Crystal record: InZn2 (I4/mmm)

InZn2 was built from InSn2 (I4/mmm) by replacing Sn by Zn.

How was it computed?
Our DFT code relaxed the cell in r2SCAN, with our DFT code's soft PAW datasets, plane waves to 500 eV, Gaussian smearing of 0.1 eV. A copy was also relaxed with PBEsol (our DFT code).

Computing times, on virtual CPUs of a shared AMD EPYC server
Method | k-points | One run
r2SCAN (our DFT code) | 12×12×12 | 31 s on 1 CPU
r2SCAN (VASP) | 12×12×12 | not given
PBEsol (our DFT code) | 12×12×12 | 18 s on 1 CPU
rMS-RPBEl (VASP) | 12×12×12 | not given
r2SCAN+SOC (our DFT code) | 12×12×12 | 43 s on 1 CPU
HSE06 (our DFT code) | 10×10×10 | 31 s on 4 CPUs
HSEsol (our DFT code) | 10×10×10 | 28 s on 4 CPUs
One run is the wall time to compute the 3-atom cell from scratch, at fixed geometry with those k-points, plus any analysis of its bands, orbitals and charges, which differs between methods.

A machine-learned potential finds that this structure, once disturbed, distorts and gains at least 42 meV per atom. The plasma energy is the unscreened one, from the bands' slopes on the Fermi surface, which was sampled on a fine grid of its own, and not on the k-mesh. It is not the plasmon's energy, which is shifted by transitions between bands. Among metals that have been measured, Drude fits to optical data mostly come within 10% of such values for simple and noble metals. They are up to about 40% lower for transition metals and their compounds, and lower still for strongly correlated ones. The mean over directions is a root mean square. The product ρλ of resistivity and mean free path follows from the Fermi surface alone, which was sampled on a fine grid of its own, and not on the k-mesh. It assumes one mean free path λ for all electrons, and gives neither ρ nor λ by itself. The smaller it is, the less resistivity a thin film's or wire's surfaces add. As a guide to real films it is rough: among metals that have been measured, fits to resistivity against thickness match it for some, and are larger for most, at times tenfold. The mean over directions is a harmonic one.

Where are the atoms?
data_InZn2
_symmetry_space_group_name_H-M 'I4/mmm'
_symmetry_Int_Tables_number 139
_cell_length_a 2.98
_cell_length_b 2.98
_cell_length_c 12.32
_cell_angle_alpha 90
_cell_angle_beta 90
_cell_angle_gamma 90
loop_
_atom_site_label
_atom_site_fract_x
_atom_site_fract_y
_atom_site_fract_z
In1 0 0 0
Zn1 0 0 0.3162

What does the calculation predict?
Method | Formation energy (eV/atom) | Volume per atom (Å³) | Drude plasma energy (mean over directions), in eV | Resistivity times mean free path, ρλ (mean over directions), in 10⁻¹⁶ Ω m²
r2SCAN | 0.121 | 18.23 | 11.27 | 6.72
PBEsol | 0.112 | 17.94 | 11.02 | 6.62

It has no band gap in r2SCAN, and the states at the Fermi level are mainly In p, Zn p and Zn s. It has none in HSE06 or HSEsol either.

What is known of its stability?
At 0 K, PBEsol finds almost no stiffness against one strain. In r2SCAN it is unstable against its elements.